Orthorhombic Pb6S2Te3Se from first principles

Pb6S2Te3Se was modelled from Pb3SSe2 (I4/mmm; itself made from PbSe by substitution) by replacing 75% of the Se by Te in an ordered pattern.

Structure relaxed by HSE06 in our DFT code. Also run on that structure: the hybrid DD-r2SCANH+SOC (our DFT code). Relaxed separately: r2SCAN (our DFT code).

Computing times, on virtual CPUs of a shared AMD EPYC server
Method | k-points | One run
HSE06 (our DFT code) | 5×5×5 | 75 s on 8 CPUs
r2SCAN (our DFT code) | 5×5×5 | 2.5 min on 1 CPU
TASK (VASP) | 5×5×5 | not given
TPSS (VASP) | 5×5×5 | not given
DD-r2SCANH+SOC (our DFT code) | 3×3×3 | 2.8 min on 12 CPUs
G0W0@r2SCAN (VASP) | 2×2×2 | not given
evGW0@r2SCAN (VASP) | 2×2×2 | not given
One run is the wall time to compute the 12-atom cell from scratch, at fixed geometry with those k-points, plus any analysis of its bands, orbitals and charges, which differs between methods. One run of DD-r2SCANH+SOC (our DFT code) leaves out the run for its permittivity.

A machine-learned potential finds that this structure, once disturbed, distorts and gains at least 9 meV per atom. The formation energy's elemental references include the S8 molecule. DD-r2SCANH is a dielectric-dependent global hybrid on r2SCAN, whose share of exact exchange is 1/ε∞. By the cell's electronic permittivity in r2SCAN, 1/ε∞ is 5.4%. A review of the runs doubts the band gap from DD-r2SCANH+SOC (our DFT code), as the k-points may have missed a band edge, or a crossing of bands.

data_Pb6S2Te3Se
_symmetry_space_group_name_H-M 'Amm2'
_symmetry_Int_Tables_number 38
_cell_length_a 6.309
_cell_length_b 6.308
_cell_length_c 18.986
_cell_angle_alpha 90
_cell_angle_beta 90
_cell_angle_gamma 90
loop_
_atom_site_label
_atom_site_fract_x
_atom_site_fract_y
_atom_site_fract_z
S1 0 0 0.9991
S2 0.5 0 0.4967
Te1 0.5 0 0.8272
Te2 0 0 0.3268
Te3 0 0 0.6655
Se1 0.5 0 0.1592
Pb1 0.5 0 0.6616
Pb2 0 0 0.1588
Pb3 0 0 0.8489
Pb4 0.5 0 0.348
Pb5 0 0 0.5007
Pb6 0.5 0 0.0076

Method | Band gap (eV) | Formation energy (eV/atom) | Volume per atom (Å³) | Harmonic-mean electron mass (m_e)
HSE06 | 0.77 | −0.476 | 31.48 | n/a
r2SCAN | 0.63 | −0.549 | 31.64 | 0.423
DD-r2SCANH+SOC | 0.16 | n/a | n/a | n/a

In HSE06 the gap is nearly direct in this ordered cell. The self-consistent evGW0@r2SCAN in the program VASP gives a band gap of 0.74 eV. TASK in the program VASP disagrees on the band gap, giving 1.29 eV. TPSS in the program VASP disagrees on the harmonic-mean electron mass, giving 0.537 m_e.

The polar vibrations of monochalcogenides of Ge, Sn or Pb are sensitive to the pseudopotential, the basis and, with a narrow gap or none, the k-mesh. Under one functional, two programs can differ on them by tens of cm⁻¹, and even on whether the cell is stable, so a difference between methods needn't come from the functional. At 0 K, PBEsol in our DFT code finds it unstable, with imaginary vibration at the zone centre (down to 67i cm⁻¹).